Relaxed structures: MoPt2

One point defect at a time was put into MoPt2: Mo vacancy; Pt-on-Mo antisite. The perfect cell has 27 atoms. Its lattice was held, and the atoms relaxed.

A neutral Mo vacancy in MoPt2 (Immm), 27-atom cell, relaxed in r2SCAN (VASP):
{"group": "Immm", "cell": {"a": 8.28, "b": 8.315, "c": 11.883}, "sites": [["Mo", "4e", 0.1614, 0.5, 0.5], ["Mo", "4i", 0, 0, 0.3287], ["Mo", "8m", 0.1668, 0.5, 0.1659], ["Pt", "4g", 0, 0.3382, 0], ["Pt", "8l", 0, 0.3359, 0.3312], ["Pt", "8n", 0.1673, 0.1645, 0.5], ["Pt", "16o", 0.1662, 0.1628, 0.1651]]}

A neutral Mo vacancy in MoPt2 (Immm), 27-atom cell, relaxed in PBEsol (VASP):
{"group": "Immm", "cell": {"a": 8.23, "b": 8.261, "c": 11.802}, "sites": [["Mo", "4e", 0.1632, 0, 0], ["Mo", "4j", 0, 0.5, 0.1707], ["Mo", "8m", 0.1665, 0, 0.3338], ["Pt", "4h", 0, 0.1618, 0.5], ["Pt", "8l", 0, 0.1641, 0.1682], ["Pt", "8n", 0.1673, 0.3356, 0], ["Pt", "16o", 0.1661, 0.3368, 0.3346]]}

A neutral Pt-on-Mo antisite in MoPt2 (Immm), 27-atom cell, relaxed in r2SCAN (VASP):
{"group": "Immm", "cell": {"a": 8.28, "b": 8.315, "c": 11.883}, "sites": [["Mo", "4e", 0.158, 0.5, 0.5], ["Mo", "4i", 0, 0, 0.3321], ["Mo", "8m", 0.1678, 0.5, 0.1662], ["Pt", "2a", 0, 0, 0], ["Pt", "4g", 0, 0.3402, 0], ["Pt", "8l", 0, 0.3366, 0.3329], ["Pt", "8n", 0.1669, 0.1632, 0.5], ["Pt", "16o", 0.1688, 0.165, 0.1682]]}

A neutral Pt-on-Mo antisite in MoPt2 (Immm), 27-atom cell, relaxed in PBEsol (VASP):
{"group": "Immm", "cell": {"a": 8.23, "b": 8.261, "c": 11.802}, "sites": [["Mo", "4e", 0.1605, 0, 0], ["Mo", "4j", 0, 0.5, 0.1676], ["Mo", "8m", 0.1674, 0, 0.3337], ["Pt", "2b", 0, 0.5, 0.5], ["Pt", "4h", 0, 0.1599, 0.5], ["Pt", "8l", 0, 0.1635, 0.1667], ["Pt", "8n", 0.1669, 0.3367, 0], ["Pt", "16o", 0.1687, 0.3348, 0.3317]]}
